Computed properties of Ag2Au3InSn2 (Pm)

This crystal was derived from Ag2Cu3InSn2 (Pm; itself made from Ag3Sn by substitution) by replacing Cu by Au.

The geometry is from PBE (VASP, 500 eV cutoff) under symmetry constraints. Values from the machine-learned potential SevenNet-l3i5 follow a separate relaxation.

Computing times, on virtual CPUs of a shared server
Method | k-points | One run
PBE (VASP) | 7×8×6 | 2.9 min on 4 CPUs
LAK (VASP) | 7×8×6 | 9 min on 8 CPUs
SevenNet-l3i5 | n/a | under 1 s on 1 CPU
One run is the wall time to compute the 8-atom cell from scratch, at fixed geometry with those k-points, plus any analysis of its bands, orbitals and charges, which differs between methods.

The density of states is a broadened average over interpolated bands, and can be 20% or more from the value at the Fermi level itself.

Formation energy (eV/atom): PBE gives −0.065, SevenNet-l3i5 gives −0.061
Volume per atom (Å³): PBE gives 21.26, SevenNet-l3i5 gives 21.66
Bulk modulus (GPa): SevenNet-l3i5 gives 57
Density of states at E_F (states/eV per atom): PBE gives 0.32

It has no band gap in PBE.

At 0 K, SevenNet-l3i5 finds a vibration that is very soft or unstable.

data_Ag2Au3InSn2
_symmetry_space_group_name_H-M 'Pm'
_symmetry_Int_Tables_number 6
_cell_length_a 5.49
_cell_length_b 4.577
_cell_length_c 6.961
_cell_angle_alpha 90
_cell_angle_beta 103.54
_cell_angle_gamma 90
loop_
_atom_site_label
_atom_site_fract_x
_atom_site_fract_y
_atom_site_fract_z
Au1 0.3256 0.5 0.0407
Au2 0.8666 0.5 0.2071
Au3 0.1318 0 0.7858
Ag1 0.2004 0 0.2513
Ag2 0.8188 0.5 0.7475
In1 0.7203 0 0.446
Sn1 0.6537 0 0.9661
Sn2 0.2829 0.5 0.5555